Relaxed structures: In5Sn2

One point defect at a time was put into In5Sn2: In vacancy (site 1 of 3); Sn vacancy; H interstitial. The perfect cell has 28 atoms. Its lattice was held, and the atoms relaxed.

In5Sn2 (C2/m), relaxed in r2SCAN:
{"group": "C2/m", "cell": {"a": 10.622, "b": 4.674, "c": 7.584, "beta": 97.66}, "sites": [["In", "2a", 0, 0, 0], ["In", "4i", 0.1429, 0, 0.4284], ["In", "4i", 0.2149, 0.5, 0.1399], ["Sn", "4i", 0.0693, 0.5, 0.7098]]}

A neutral In vacancy (site 1 of 3) in In5Sn2 (C2/m), 28-atom cell, relaxed in r2SCAN:
{"group": "C2/m", "cell": {"a": 15.167, "b": 9.349, "c": 10.622, "beta": 97.66}, "sites": [["In", "2b", 0, 0.5, 0], ["In", "4h", 0, 0.2455, 0.5], ["In", "4i", 0.0682, 0, 0.731], ["In", "4i", 0.0818, 0.5, 0.7179], ["In", "4i", 0.1943, 0, 0.1341], ["In", "4i", 0.2111, 0.5, 0.1424], ["In", "8j", 0.0644, 0.2449, 0.2094], ["In", "8j", 0.2233, 0.2608, 0.6491], ["Sn", "4i", 0.1311, 0.5, 0.4182], ["Sn", "4i", 0.1541, 0, 0.4667], ["Sn", "8j", 0.1484, 0.2521, 0.9272]]}

A neutral In vacancy (site 1 of 3) in In5Sn2 (C2/m), 28-atom cell, relaxed in PBEsol:
{"group": "C2/m", "cell": {"a": 14.877, "b": 9.345, "c": 10.515, "beta": 97.82}, "sites": [["In", "2b", 0, 0.5, 0], ["In", "4h", 0, 0.2497, 0.5], ["In", "4i", 0.071, 0, 0.7213], ["In", "4i", 0.0754, 0.5, 0.7182], ["In", "4i", 0.2075, 0, 0.1373], ["In", "4i", 0.2108, 0.5, 0.1439], ["In", "8j", 0.0669, 0.2405, 0.2089], ["In", "8j", 0.2174, 0.2543, 0.6447], ["Sn", "4i", 0.1377, 0.5, 0.4226], ["Sn", "4i", 0.1467, 0, 0.4411], ["Sn", "8j", 0.1445, 0.2466, 0.93]]}

A neutral Sn vacancy in In5Sn2 (C2/m), 28-atom cell, relaxed in r2SCAN:
27
Lattice="-1.5686 4.6743 7.4197 -1.5686 -4.6743 7.4197 10.5923 0 0.7924" pbc="T T T"
In 10.48 0 0.889
In 7.302 0 1.505
In 0.876 0 3.368
In 2.939 -2.292 4.461
In 2.939 2.292 4.461
In 8.264 0 4.991
Sn -0.428 -2.396 5.473
Sn -0.428 2.396 5.473
Sn 4.886 0 5.659
In 1.633 0 6.613
In 6.945 -2.309 6.943
In 6.945 2.309 6.943
In -1.507 0 7.603
In 3.699 -2.42 7.736
In 3.699 2.42 7.736
In 0.542 -2.46 8.738
In 0.542 2.46 8.738
In 5.8 0 8.938
Sn 2.641 0 9.798
Sn 7.792 -2.29 10.44
Sn 7.792 2.29 10.44
In -0.659 0 10.826
In 4.498 -2.532 10.958
In 4.498 2.532 10.958
In 6.569 0 12.291
Sn 3.452 0 12.938
In 0.138 0 14.03

A neutral Sn vacancy in In5Sn2 (C2/m), 28-atom cell, relaxed in PBEsol:
27
Lattice="-1.5532 4.6726 7.2745 -1.5532 -4.6726 7.2745 10.4866 0 0.7766" pbc="T T T"
In 10.423 0 0.775
In 7.246 0 1.548
In 0.863 0 3.261
In 2.894 -2.27 4.395
In 2.894 2.27 4.395
In 8.179 0 4.858
Sn -0.346 -2.381 5.291
Sn -0.346 2.381 5.291
Sn 4.826 0 5.631
In 1.638 0 6.518
In 6.895 -2.316 6.815
In 6.895 2.316 6.815
In -1.507 0 7.341
In 3.659 -2.413 7.672
In 3.659 2.413 7.672
In 0.524 -2.448 8.531
In 0.524 2.448 8.531
In 5.684 0 8.811
Sn 2.506 0 9.692
Sn 7.732 -2.305 10.105
Sn 7.732 2.305 10.105
In -0.689 0 10.547
In 4.462 -2.476 10.826
In 4.462 2.476 10.826
In 6.51 0 12.037
Sn 3.359 0 12.814
In 0.151 0 13.753

A neutral H interstitial in In5Sn2 (C2/m), 28-atom cell, relaxed in r2SCAN:
29
Lattice="-1.5686 4.6743 7.4197 -1.5686 -4.6743 7.4197 10.5923 0 0.7924" pbc="T T T"
In 10.474 0.019 0.823
In 7.178 -0.066 1.614
Sn 3.779 0.139 2.153
In 0.799 -0.094 3.333
In 2.95 2.308 4.532
In 8.014 -0.117 4.878
Sn 4.731 -0.34 5.085
Sn -0.118 2.353 5.33
Sn -0.407 -2.2 5.389
In 1.851 -0.034 6.611
In 7.093 2.404 6.879
In 6.93 -2.402 6.957
In 3.788 -2.353 7.733
H 5.474 1.343 7.651
In 3.646 2.335 7.84
In 8.997 0.113 8.037
In 0.347 -2.202 8.58
In 0.43 2.338 8.576
In 5.929 -0.218 9.014
Sn 2.674 -0.138 9.845
Sn 7.828 2.283 10.226
Sn 7.843 -2.552 10.456
In -0.801 -0.038 10.524
In 4.667 2.055 11.009
In 4.632 -2.385 11.156
In 1.227 2.091 11.739
In 6.75 0.014 12.373
Sn 3.241 -0.099 13.187
In -0.051 0.118 13.843

A neutral H interstitial in In5Sn2 (C2/m), 28-atom cell, relaxed in PBEsol:
29
Lattice="-1.5532 4.6726 7.2745 -1.5532 -4.6726 7.2745 10.4866 0 0.7766" pbc="T T T"
In 7.224 -0.045 1.543
Sn 3.941 0.012 2.301
In 0.824 -0.046 3.202
In 2.822 -2.434 4.302
In 2.876 2.3 4.396
In 8.057 -0.055 4.799
Sn -0.384 -2.314 5.188
Sn -0.296 2.302 5.198
Sn 4.823 -0.171 5.42
In 1.692 -0.033 6.431
In 6.867 -2.377 6.814
In 7.015 2.385 6.812
H 5.285 1.117 7.154
In -1.55 -4.653 7.258
In 3.684 -2.383 7.593
In 3.562 2.379 7.614
In 8.875 -0.031 7.997
In 0.457 -2.319 8.408
In 0.395 2.302 8.403
In 5.737 -0.15 8.903
Sn 2.534 -0.064 9.65
Sn 7.707 2.302 10.034
Sn 7.773 -2.44 10.115
In -0.745 -0.046 10.409
In 4.513 2.249 10.762
In 4.531 -2.427 10.897
In 6.592 0.005 12.086
Sn 3.337 -0.061 12.85
In 0.061 0.023 13.637
